Relaxed structures: Hf3Ge2

In Hf3Ge2, one Hf atom in 18 (6-fold site) was replaced by Sc, V or Mo. All runs used one cell of 30 atoms, in which the atoms and the lattice relaxed.

Sc substituting for Hf (6-fold site) in Hf3Ge2 (P4/mbm), 1 in 18, relaxed in r2SCAN:
{"group": "Amm2", "cell": {"a": 11.129, "b": 10.066, "c": 10.07}, "sites": [["Ge", "2b", 0.5, 0, 0.1309], ["Ge", "2b", 0.5, 0, 0.869], ["Ge", "4c", 0.1662, 0, 0.8687], ["Ge", "4c", 0.1677, 0, 0.1303], ["Ge", "4e", 0.5, 0.1307, 0.5003], ["Ge", "8f", 0.1674, 0.1313, 0.5], ["Hf", "2a", 0, 0, 0.3277], ["Hf", "4c", 0.3332, 0, 0.6706], ["Hf", "4c", 0.3339, 0, 0.3306], ["Hf", "4d", 0, 0.1704, 0.0004], ["Hf", "4e", 0.5, 0.25, 0.7502], ["Hf", "8f", 0.1691, 0.2492, 0.2505], ["Hf", "8f", 0.3339, 0.1699, 0.9998], ["Sc", "2a", 0, 0, 0.6693]]}

Sc substituting for Hf (6-fold site) in Hf3Ge2 (P4/mbm), 1 in 18, relaxed in PBEsol:
{"group": "Amm2", "cell": {"a": 10.975, "b": 10.017, "c": 10.02}, "sites": [["Ge", "2b", 0.5, 0, 0.1304], ["Ge", "2b", 0.5, 0, 0.8696], ["Ge", "4c", 0.1658, 0, 0.869], ["Ge", "4c", 0.1677, 0, 0.1297], ["Ge", "4e", 0.5, 0.1302, 0.5004], ["Ge", "8f", 0.1671, 0.1305, 0.5001], ["Hf", "2a", 0, 0, 0.3272], ["Hf", "4c", 0.333, 0, 0.6712], ["Hf", "4c", 0.3338, 0, 0.3299], ["Hf", "4d", 0, 0.1711, 0.0006], ["Hf", "4e", 0.5, 0.25, 0.2502], ["Hf", "8f", 0.1687, 0.2492, 0.2505], ["Hf", "8f", 0.3337, 0.1706, 0.9997], ["Sc", "2a", 0, 0, 0.6696]]}

V substituting for Hf (6-fold site) in Hf3Ge2 (P4/mbm), 1 in 18, relaxed in r2SCAN:
{"group": "Amm2", "cell": {"a": 11.001, "b": 10.05, "c": 10.03}, "sites": [["Ge", "2b", 0.5, 0, 0.1306], ["Ge", "2b", 0.5, 0, 0.8702], ["Ge", "4c", 0.159, 0, 0.8632], ["Ge", "4c", 0.1668, 0, 0.1303], ["Ge", "4e", 0.5, 0.1314, 0.5011], ["Ge", "8f", 0.1635, 0.1286, 0.503], ["Hf", "2a", 0, 0, 0.3313], ["Hf", "4c", 0.3321, 0, 0.3311], ["Hf", "4c", 0.3329, 0, 0.6708], ["Hf", "4d", 0, 0.1693, 0.0004], ["Hf", "4e", 0.5, 0.2497, 0.2503], ["Hf", "8f", 0.162, 0.2492, 0.75], ["Hf", "8f", 0.3305, 0.17, 0.9991], ["V", "2a", 0, 0, 0.6651]]}

V substituting for Hf (6-fold site) in Hf3Ge2 (P4/mbm), 1 in 18, relaxed in PBEsol:
{"group": "Amm2", "cell": {"a": 10.853, "b": 10.01, "c": 9.981}, "sites": [["Ge", "2b", 0.5, 0, 0.1303], ["Ge", "2b", 0.5, 0, 0.8704], ["Ge", "4c", 0.1584, 0, 0.8633], ["Ge", "4c", 0.167, 0, 0.1298], ["Ge", "4e", 0.5, 0.131, 0.501], ["Ge", "8f", 0.1633, 0.1283, 0.5034], ["Hf", "2a", 0, 0, 0.3304], ["Hf", "4c", 0.3321, 0, 0.3308], ["Hf", "4c", 0.3327, 0, 0.6713], ["Hf", "4d", 0, 0.1699, 0.0007], ["Hf", "4e", 0.5, 0.2497, 0.2503], ["Hf", "8f", 0.1623, 0.2496, 0.7502], ["Hf", "8f", 0.3305, 0.1705, 0.9989], ["V", "2a", 0, 0, 0.6649]]}

Mo substituting for Hf (6-fold site) in Hf3Ge2 (P4/mbm), 1 in 18, relaxed in r2SCAN:
{"group": "Amm2", "cell": {"a": 11.0, "b": 10.047, "c": 10.038}, "sites": [["Ge", "2b", 0.5, 0, 0.1303], ["Ge", "2b", 0.5, 0, 0.8697], ["Ge", "4c", 0.1613, 0, 0.8656], ["Ge", "4c", 0.1662, 0, 0.1311], ["Ge", "4e", 0.5, 0.1315, 0.5011], ["Ge", "8f", 0.1647, 0.1292, 0.5018], ["Hf", "2a", 0, 0, 0.3331], ["Hf", "4c", 0.3323, 0, 0.3308], ["Hf", "4c", 0.3331, 0, 0.67], ["Hf", "4d", 0, 0.169, 0.9996], ["Hf", "4e", 0.5, 0.2498, 0.2504], ["Hf", "8f", 0.1619, 0.2491, 0.7496], ["Hf", "8f", 0.3305, 0.1697, 0.9994], ["Mo", "2a", 0, 0, 0.6663]]}

Mo substituting for Hf (6-fold site) in Hf3Ge2 (P4/mbm), 1 in 18, relaxed in PBEsol:
{"group": "Amm2", "cell": {"a": 10.855, "b": 10.007, "c": 9.989}, "sites": [["Ge", "2b", 0.5, 0, 0.1301], ["Ge", "2b", 0.5, 0, 0.8699], ["Ge", "4c", 0.161, 0, 0.8655], ["Ge", "4c", 0.1664, 0, 0.1307], ["Ge", "4e", 0.5, 0.1312, 0.5011], ["Ge", "8f", 0.1647, 0.129, 0.5021], ["Hf", "2a", 0, 0, 0.3324], ["Hf", "4c", 0.3323, 0, 0.3305], ["Hf", "4c", 0.333, 0, 0.6705], ["Hf", "4d", 0, 0.1695, 0.9998], ["Hf", "4e", 0.5, 0.2498, 0.2504], ["Hf", "8f", 0.1622, 0.2494, 0.7497], ["Hf", "8f", 0.3306, 0.1702, 0.9992], ["Mo", "2a", 0, 0, 0.6662]]}
